Relaxed structures: Ga5P3As2

In Ga5P3As2, every Ga atom was replaced by Al or In. Each began in the structure of Ga5P3As2, and the atoms and the lattice relaxed within its symmetry.

Ga5P3As2 (R3m), relaxed in r2SCAN (VASP):
{"group": "R3m", "cell": {"a": 3.914, "c": 47.952}, "sites": [["As", "3a", 0, 0, 0.4489], ["As", "3a", 0, 0, 0.851], ["Ga", "3a", 0, 0, 0.2022], ["Ga", "3a", 0, 0, 0.3978], ["Ga", "3a", 0, 0, 0.6007], ["Ga", "3a", 0, 0, 0.8001], ["Ga", "3a", 0, 0, 0.9993], ["P", "3a", 0, 0, 0.0486], ["P", "3a", 0, 0, 0.2514], ["P", "3a", 0, 0, 0.65]]}

Ga5P3As2 (R3m), relaxed in vdW-DF-C09 (SIESTA):
{"group": "R3m", "cell": {"a": 3.945, "c": 48.315}, "sites": [["As", "3a", 0, 0, 0.1489], ["As", "3a", 0, 0, 0.5512], ["Ga", "3a", 0, 0, 0.0008], ["Ga", "3a", 0, 0, 0.1999], ["Ga", "3a", 0, 0, 0.3992], ["Ga", "3a", 0, 0, 0.6024], ["Ga", "3a", 0, 0, 0.7976], ["P", "3a", 0, 0, 0.35], ["P", "3a", 0, 0, 0.7484], ["P", "3a", 0, 0, 0.9515]]}

Al5P3As2 (R3m), relaxed in PBE (VASP):
{"group": "R3m", "cell": {"a": 3.956, "c": 48.464}, "sites": [["Al", "3a", 0, 0, 0.2025], ["Al", "3a", 0, 0, 0.3975], ["Al", "3a", 0, 0, 0.6008], ["Al", "3a", 0, 0, 0.8], ["Al", "3a", 0, 0, 0.9992], ["As", "3a", 0, 0, 0.4487], ["As", "3a", 0, 0, 0.8511], ["P", "3a", 0, 0, 0.0485], ["P", "3a", 0, 0, 0.2517], ["P", "3a", 0, 0, 0.6501]]}

Al5P3As2 (R3m), relaxed in vdW-DF-C09 (SIESTA):
{"group": "R3m", "cell": {"a": 3.953, "c": 48.412}, "sites": [["Al", "3a", 0, 0, 0.2023], ["Al", "3a", 0, 0, 0.3977], ["Al", "3a", 0, 0, 0.6008], ["Al", "3a", 0, 0, 0.8], ["Al", "3a", 0, 0, 0.9992], ["As", "3a", 0, 0, 0.4487], ["As", "3a", 0, 0, 0.851], ["P", "3a", 0, 0, 0.0486], ["P", "3a", 0, 0, 0.2516], ["P", "3a", 0, 0, 0.6501]]}

In5P3As2 (R3m), relaxed in PBE (VASP):
{"group": "R3m", "cell": {"a": 4.278, "c": 52.415}, "sites": [["As", "3a", 0, 0, 0.4487], ["As", "3a", 0, 0, 0.851], ["In", "3a", 0, 0, 0.2024], ["In", "3a", 0, 0, 0.3977], ["In", "3a", 0, 0, 0.6008], ["In", "3a", 0, 0, 0.8], ["In", "3a", 0, 0, 0.9992], ["P", "3a", 0, 0, 0.0486], ["P", "3a", 0, 0, 0.2516], ["P", "3a", 0, 0, 0.6501]]}

In5P3As2 (R3m), relaxed in vdW-DF-C09 (SIESTA):
{"group": "R3m", "cell": {"a": 4.248, "c": 52.041}, "sites": [["As", "3a", 0, 0, 0.1491], ["As", "3a", 0, 0, 0.5513], ["In", "3a", 0, 0, 0.0008], ["In", "3a", 0, 0, 0.2], ["In", "3a", 0, 0, 0.3993], ["In", "3a", 0, 0, 0.6022], ["In", "3a", 0, 0, 0.7977], ["P", "3a", 0, 0, 0.3499], ["P", "3a", 0, 0, 0.7484], ["P", "3a", 0, 0, 0.9514]]}

Al5P3As2 (R3m), held on the lattice of Ga5P3As2, relaxed in PBE (VASP):
{"group": "R3m", "cell": {"a": 3.96, "c": 48.508}, "sites": [["Al", "3a", 0, 0, 0.0008], ["Al", "3a", 0, 0, 0.2], ["Al", "3a", 0, 0, 0.3992], ["Al", "3a", 0, 0, 0.6025], ["Al", "3a", 0, 0, 0.7975], ["As", "3a", 0, 0, 0.1489], ["As", "3a", 0, 0, 0.5513], ["P", "3a", 0, 0, 0.3499], ["P", "3a", 0, 0, 0.7483], ["P", "3a", 0, 0, 0.9515]]}

Al5P3As2 (R3m), held on the lattice of Ga5P3As2, relaxed in r2SCAN (VASP):
{"group": "R3m", "cell": {"a": 3.914, "c": 47.952}, "sites": [["Al", "3a", 0, 0, 0.2023], ["Al", "3a", 0, 0, 0.3977], ["Al", "3a", 0, 0, 0.6008], ["Al", "3a", 0, 0, 0.8], ["Al", "3a", 0, 0, 0.9993], ["As", "3a", 0, 0, 0.4488], ["As", "3a", 0, 0, 0.851], ["P", "3a", 0, 0, 0.0486], ["P", "3a", 0, 0, 0.2516], ["P", "3a", 0, 0, 0.6501]]}

Al5P3As2 (R3m), held on the lattice of Ga5P3As2, relaxed in vdW-DF-C09 (SIESTA):
{"group": "R3m", "cell": {"a": 3.945, "c": 48.315}, "sites": [["Al", "3a", 0, 0, 0.0008], ["Al", "3a", 0, 0, 0.2], ["Al", "3a", 0, 0, 0.3992], ["Al", "3a", 0, 0, 0.6023], ["Al", "3a", 0, 0, 0.7977], ["As", "3a", 0, 0, 0.149], ["As", "3a", 0, 0, 0.5513], ["P", "3a", 0, 0, 0.3499], ["P", "3a", 0, 0, 0.7484], ["P", "3a", 0, 0, 0.9514]]}
